Relaxed structures: Sn7GeO8

In Sn7GeO8, one Sn atom in 14 (site 3 of 5) was replaced by Al or Pb. All runs used one cell of 32 atoms, in which the atoms and the lattice relaxed.

Sn7GeO8 (P4mm), relaxed in r2SCAN+rVV10 (VASP):
{"group": "P4mm", "cell": {"a": 5.33, "c": 9.438}, "sites": [["Ge", "1a", 0, 0, 0.144], ["O", "4d", 0.2449, 0.2449, 0.2451], ["O", "4d", 0.25, 0.25, 0.7519], ["Sn", "1a", 0, 0, 0.629], ["Sn", "1b", 0.5, 0.5, 0.122], ["Sn", "1b", 0.5, 0.5, 0.6292], ["Sn", "2c", 0, 0.5, 0.3684], ["Sn", "2c", 0, 0.5, 0.8755]]}

Sn7GeO8 (P4mm), relaxed in rev-vdW-DF2 (VASP):
{"group": "P4mm", "cell": {"a": 5.395, "c": 9.613}, "sites": [["Ge", "1a", 0, 0, 0.1445], ["O", "4d", 0.2451, 0.2451, 0.2451], ["O", "4d", 0.2501, 0.2501, 0.752], ["Sn", "1a", 0, 0, 0.6304], ["Sn", "1b", 0.5, 0.5, 0.1237], ["Sn", "1b", 0.5, 0.5, 0.6305], ["Sn", "2c", 0, 0.5, 0.367], ["Sn", "2c", 0, 0.5, 0.8743]]}

Al substituting for Sn (site 3 of 5) in Sn7GeO8 (P4mm), 1 in 14, relaxed in r2SCAN+rVV10 (VASP):
{"group": "I4mm", "cell": {"a": 7.477, "c": 18.615}, "sites": [["Al", "2a", 0, 0, 0.2746], ["Ge", "4b", 0, 0.5, 0.0548], ["O", "8d", 0, 0.2391, 0.252], ["O", "8d", 0, 0.2528, 0.7506], ["O", "8d", 0, 0.2542, 0.5046], ["O", "8d", 0, 0.256, 0.0014], ["Sn", "2a", 0, 0, 0.0643], ["Sn", "2a", 0, 0, 0.5679], ["Sn", "2a", 0, 0, 0.8151], ["Sn", "4b", 0, 0.5, 0.3153], ["Sn", "8c", 0.2467, 0.2467, 0.4393], ["Sn", "8c", 0.247, 0.247, 0.6866]]}

Al substituting for Sn (site 3 of 5) in Sn7GeO8 (P4mm), 1 in 14, relaxed in rev-vdW-DF2 (VASP):
{"group": "I4mm", "cell": {"a": 7.58, "c": 18.9}, "sites": [["Al", "2a", 0, 0, 0.2719], ["Ge", "4b", 0, 0.5, 0.0549], ["O", "8d", 0, 0.2381, 0.2518], ["O", "8d", 0, 0.2529, 0.7505], ["O", "8d", 0, 0.2542, 0.5045], ["O", "8d", 0, 0.2555, 0.0019], ["Sn", "2a", 0, 0, 0.064], ["Sn", "2a", 0, 0, 0.567], ["Sn", "2a", 0, 0, 0.8146], ["Sn", "4b", 0, 0.5, 0.3148], ["Sn", "8c", 0.2464, 0.2464, 0.6869], ["Sn", "8c", 0.2473, 0.2473, 0.4401]]}

Pb substituting for Sn (site 3 of 5) in Sn7GeO8 (P4mm), 1 in 14, relaxed in r2SCAN+rVV10 (VASP):
{"group": "I4mm", "cell": {"a": 7.559, "c": 19.006}, "sites": [["Ge", "4b", 0, 0.5, 0.0535], ["O", "8d", 0, 0.2472, 0.749], ["O", "8d", 0, 0.2543, 0.0022], ["O", "8d", 0, 0.2554, 0.5036], ["O", "8d", 0, 0.2574, 0.246], ["Pb", "2a", 0, 0, 0.316], ["Sn", "2a", 0, 0, 0.0643], ["Sn", "2a", 0, 0, 0.5654], ["Sn", "2a", 0, 0, 0.8093], ["Sn", "4b", 0, 0.5, 0.3081], ["Sn", "8c", 0.2494, 0.2494, 0.6871], ["Sn", "8c", 0.2497, 0.2497, 0.9426]]}

Pb substituting for Sn (site 3 of 5) in Sn7GeO8 (P4mm), 1 in 14, relaxed in rev-vdW-DF2 (VASP):
{"group": "I4mm", "cell": {"a": 7.65, "c": 19.33}, "sites": [["Ge", "4b", 0, 0.5, 0.3031], ["O", "8d", 0, 0.2474, 0.4991], ["O", "8d", 0, 0.2543, 0.7522], ["O", "8d", 0, 0.2551, 0.2533], ["O", "8d", 0, 0.2568, 0.9964], ["Pb", "2a", 0, 0, 0.0647], ["Sn", "2a", 0, 0, 0.3142], ["Sn", "2a", 0, 0, 0.559], ["Sn", "2a", 0, 0, 0.8133], ["Sn", "4b", 0, 0.5, 0.0578], ["Sn", "8c", 0.2493, 0.2493, 0.4378], ["Sn", "8c", 0.2498, 0.2498, 0.6929]]}
